Relaxed structures: Ge3SiO8

One point defect at a time was put into Ge3SiO8: Si-on-Ge antisite (site 1 of 2); O interstitial. The perfect cell has 24 atoms. Its lattice was held, and the atoms relaxed.

A neutral Si-on-Ge antisite (site 1 of 2) in Ge3SiO8 (C2), 24-atom cell, relaxed in r2SCAN:
{"group": "C2", "cell": {"a": 15.709, "b": 7.04, "c": 7.052, "beta": 116.63}, "sites": [["Ge", "2a", 0, 0.9351, 0], ["Ge", "4c", 0.1256, 0.2559, 0.3142], ["Ge", "4c", 0.1265, 0.745, 0.804], ["O", "4c", 0.0218, 0.2966, 0.3387], ["O", "4c", 0.0227, 0.7918, 0.8266], ["O", "4c", 0.0958, 0.5545, 0.6289], ["O", "4c", 0.1037, 0.0658, 0.1403], ["O", "4c", 0.1533, 0.4503, 0.201], ["O", "4c", 0.1578, 0.9351, 0.6915], ["O", "4c", 0.2251, 0.2104, 0.552], ["O", "4c", 0.2267, 0.6934, 0.0385], ["Si", "2b", 0, 0.4301, 0.5], ["Si", "4c", 0.2494, 0.5684, 0.249]]}

A neutral Si-on-Ge antisite (site 1 of 2) in Ge3SiO8 (C2), 24-atom cell, relaxed in PBEsol:
{"group": "C2", "cell": {"a": 15.84, "b": 7.058, "c": 7.066, "beta": 116.44}, "sites": [["Ge", "2a", 0, 0.9373, 0], ["Ge", "4c", 0.1257, 0.2558, 0.3158], ["Ge", "4c", 0.1264, 0.7452, 0.8058], ["O", "4c", 0.0218, 0.2972, 0.3386], ["O", "4c", 0.0223, 0.7922, 0.8262], ["O", "4c", 0.0958, 0.555, 0.6291], ["O", "4c", 0.104, 0.0659, 0.1403], ["O", "4c", 0.1534, 0.45, 0.2012], ["O", "4c", 0.1577, 0.9347, 0.6914], ["O", "4c", 0.2252, 0.21, 0.5523], ["O", "4c", 0.2268, 0.6926, 0.0383], ["Si", "2b", 0, 0.4319, 0.5], ["Si", "4c", 0.2495, 0.5666, 0.249]]}

A neutral O interstitial in Ge3SiO8 (C2), 24-atom cell, relaxed in PBEsol:
25
Lattice="0 7.0581 0 7.0665 0 -0.0032 -3.53 -3.529 -7.0897" pbc="T T T"
Si 3.471 -1.366 -7.032
O -1.377 3.179 -6.795
O 2.299 -0.268 -6.749
O 3.565 -2.332 -5.732
O 0.349 1.531 -5.726
Ge 1.291 0.112 -5.369
Ge -2.349 3.47 -5.366
O 0.04 -1.103 -5.183
O 3.724 2.078 -5.004
O -1.462 3.871 -3.913
O 2.117 0.209 -3.821
O 1.452 4.079 -3.845
Ge -0.097 4.959 -3.753
Ge 3.546 1.188 -3.51
O 4.957 0.158 -3.331
O 1.138 3.058 -2.84
O -0.186 5.685 -2.151
O 3.533 2.041 -1.964
Ge 5.786 -0.043 -1.798
Ge 2.322 3.237 -1.507
O -0.338 1.343 -1.319
O 3.141 4.753 -1.266
O 4.698 6.719 -0.478
O 1.384 2.905 -0.082
Si 3.457 5.779 -0.03
